Relaxed structures: In2BiSe

In In2BiSe, a fraction x of the Se atoms was replaced by S. Every composition used one cell of 16 atoms with 4 of these sites, and the atoms and the lattice relaxed.

In2BiSe (Fddd), relaxed in r2SCAN:
{"group": "Fddd", "origin": 2, "cell": {"a": 8.604, "b": 8.629, "c": 12.025}, "sites": [["Bi", "8a", 0.125, 0.125, 0.125], ["In", "16g", 0.125, 0.125, 0.3873], ["Se", "8b", 0.125, 0.125, 0.625]]}

In2BiSe (Fddd), relaxed in PBEsol:
{"group": "Fddd", "origin": 2, "cell": {"a": 8.516, "b": 8.546, "c": 11.943}, "sites": [["Bi", "8a", 0.125, 0.125, 0.125], ["In", "16g", 0.125, 0.125, 0.3877], ["Se", "8b", 0.125, 0.125, 0.625]]}

In2BiSe (Fddd), relaxed in HSE06:
{"group": "Fddd", "origin": 2, "cell": {"a": 8.585, "b": 8.614, "c": 12.007}, "sites": [["Bi", "8a", 0.125, 0.125, 0.125], ["In", "16g", 0.125, 0.125, 0.3876], ["Se", "8b", 0.125, 0.125, 0.625]]}

In2BiSe (Fddd), relaxed in HISS:
{"group": "Fddd", "origin": 2, "cell": {"a": 8.552, "b": 8.582, "c": 11.938}, "sites": [["Bi", "8a", 0.125, 0.125, 0.125], ["In", "16g", 0.125, 0.125, 0.3873], ["Se", "8b", 0.125, 0.125, 0.625]]}

In8Bi4Se3S (C222), unstable to distortion according to a learned potential, relaxed in PBEsol:
{"group": "C222", "cell": {"a": 8.49, "b": 11.884, "c": 8.522}, "sites": [["Bi", "2b", 0, 0.5, 0], ["Bi", "2d", 0, 0, 0.5], ["Bi", "4k", 0.25, 0.25, 0.7513], ["In", "4g", 0, 0.2308, 0], ["In", "4h", 0, 0.264, 0.5], ["In", "8l", 0.247, 0.0124, 0.2461], ["S", "2a", 0, 0, 0], ["Se", "2c", 0, 0.5, 0.5], ["Se", "4k", 0.25, 0.25, 0.2493]]}

In8Bi4Se3S (C222), unstable to distortion according to a learned potential, relaxed in HSE06:
{"group": "C222", "cell": {"a": 8.561, "b": 11.943, "c": 8.588}, "sites": [["Bi", "2b", 0, 0.5, 0], ["Bi", "2d", 0, 0, 0.5], ["Bi", "4k", 0.25, 0.25, 0.7519], ["In", "4g", 0, 0.2307, 0], ["In", "4h", 0, 0.264, 0.5], ["In", "8l", 0.2475, 0.0123, 0.2464], ["S", "2a", 0, 0, 0], ["Se", "2c", 0, 0.5, 0.5], ["Se", "4k", 0.25, 0.25, 0.2491]]}

In8Bi4Se3S (C222), unstable to distortion according to a learned potential, relaxed in HISS:
{"group": "C222", "cell": {"a": 8.531, "b": 11.873, "c": 8.553}, "sites": [["Bi", "2b", 0, 0.5, 0], ["Bi", "2d", 0, 0, 0.5], ["Bi", "4k", 0.25, 0.25, 0.752], ["In", "4g", 0, 0.2311, 0], ["In", "4h", 0, 0.2638, 0.5], ["In", "8l", 0.2476, 0.012, 0.2465], ["S", "2a", 0, 0, 0], ["Se", "2c", 0, 0.5, 0.5], ["Se", "4k", 0.25, 0.25, 0.249]]}

In4Bi2SeS (F222), relaxed in r2SCAN:
{"group": "F222", "cell": {"a": 8.556, "b": 8.58, "c": 11.896}, "sites": [["Bi", "4b", 0, 0, 0.5], ["Bi", "4c", 0.25, 0.25, 0.25], ["In", "8g", 0, 0, 0.238], ["In", "8h", 0.25, 0.25, 0.5205], ["S", "4d", 0.25, 0.25, 0.75], ["Se", "4a", 0, 0, 0]]}

In4Bi2SeS (F222), relaxed in PBEsol:
{"group": "F222", "cell": {"a": 8.467, "b": 8.497, "c": 11.822}, "sites": [["Bi", "4b", 0, 0, 0.5], ["Bi", "4c", 0.25, 0.25, 0.25], ["In", "8g", 0, 0, 0.2378], ["In", "8h", 0.25, 0.25, 0.5209], ["S", "4d", 0.25, 0.25, 0.75], ["Se", "4a", 0, 0, 0]]}

In4Bi2SeS (F222), relaxed in HSE06:
{"group": "F222", "cell": {"a": 8.538, "b": 8.564, "c": 11.88}, "sites": [["Bi", "4b", 0, 0, 0.5], ["Bi", "4c", 0.25, 0.25, 0.25], ["In", "8g", 0, 0, 0.2379], ["In", "8h", 0.25, 0.25, 0.5211], ["S", "4d", 0.25, 0.25, 0.75], ["Se", "4a", 0, 0, 0]]}

In4Bi2SeS (F222), relaxed in HISS:
{"group": "F222", "cell": {"a": 8.506, "b": 8.53, "c": 11.809}, "sites": [["Bi", "4b", 0, 0, 0.5], ["Bi", "4c", 0.25, 0.25, 0.25], ["In", "8g", 0, 0, 0.2381], ["In", "8h", 0.25, 0.25, 0.5208], ["S", "4d", 0.25, 0.25, 0.75], ["Se", "4a", 0, 0, 0]]}

In8Bi4SeS3 (C222), unstable to distortion according to a learned potential, relaxed in PBEsol:
{"group": "C222", "cell": {"a": 8.442, "b": 11.749, "c": 8.473}, "sites": [["Bi", "2b", 0, 0.5, 0], ["Bi", "2d", 0, 0, 0.5], ["Bi", "4k", 0.25, 0.25, 0.7515], ["In", "4g", 0, 0.2316, 0], ["In", "4h", 0, 0.2633, 0.5], ["In", "8l", 0.2472, 0.0203, 0.2462], ["S", "2a", 0, 0, 0], ["S", "4k", 0.25, 0.25, 0.249], ["Se", "2c", 0, 0.5, 0.5]]}

In8Bi4SeS3 (C222), unstable to distortion according to a learned potential, relaxed in HSE06:
{"group": "C222", "cell": {"a": 8.514, "b": 11.803, "c": 8.544}, "sites": [["Bi", "2b", 0, 0.5, 0], ["Bi", "2d", 0, 0, 0.5], ["Bi", "4k", 0.25, 0.25, 0.7521], ["In", "4g", 0, 0.2316, 0], ["In", "4h", 0, 0.2634, 0.5], ["In", "8l", 0.2476, 0.0204, 0.2465], ["S", "2a", 0, 0, 0], ["S", "4k", 0.25, 0.25, 0.2488], ["Se", "2c", 0, 0.5, 0.5]]}

In8Bi4SeS3 (C222), unstable to distortion according to a learned potential, relaxed in HISS:
{"group": "C222", "cell": {"a": 8.484, "b": 11.73, "c": 8.509}, "sites": [["Bi", "2b", 0, 0.5, 0], ["Bi", "2d", 0, 0, 0.5], ["Bi", "4k", 0.25, 0.25, 0.7522], ["In", "4g", 0, 0.2319, 0], ["In", "4h", 0, 0.2631, 0.5], ["In", "8l", 0.2477, 0.0201, 0.2465], ["S", "2a", 0, 0, 0], ["S", "4k", 0.25, 0.25, 0.2486], ["Se", "2c", 0, 0.5, 0.5]]}

In2BiS (Fddd), relaxed in r2SCAN:
{"group": "Fddd", "origin": 2, "cell": {"a": 8.509, "b": 8.535, "c": 11.745}, "sites": [["Bi", "8a", 0.125, 0.125, 0.125], ["In", "16g", 0.125, 0.125, 0.3944], ["S", "8b", 0.125, 0.125, 0.625]]}

In2BiS (Fddd), relaxed in PBEsol:
{"group": "Fddd", "origin": 2, "cell": {"a": 8.421, "b": 8.45, "c": 11.675}, "sites": [["Bi", "8a", 0.125, 0.125, 0.125], ["In", "16g", 0.125, 0.125, 0.3947], ["S", "8b", 0.125, 0.125, 0.625]]}

In2BiS (Fddd), relaxed in HSE06:
{"group": "Fddd", "origin": 2, "cell": {"a": 8.493, "b": 8.524, "c": 11.725}, "sites": [["Bi", "8a", 0.125, 0.125, 0.125], ["In", "16g", 0.125, 0.125, 0.3948], ["S", "8b", 0.125, 0.125, 0.625]]}

In2BiS (Fddd), relaxed in HISS:
{"group": "Fddd", "origin": 2, "cell": {"a": 8.462, "b": 8.49, "c": 11.65}, "sites": [["Bi", "8a", 0.125, 0.125, 0.125], ["In", "16g", 0.125, 0.125, 0.3945], ["S", "8b", 0.125, 0.125, 0.625]]}
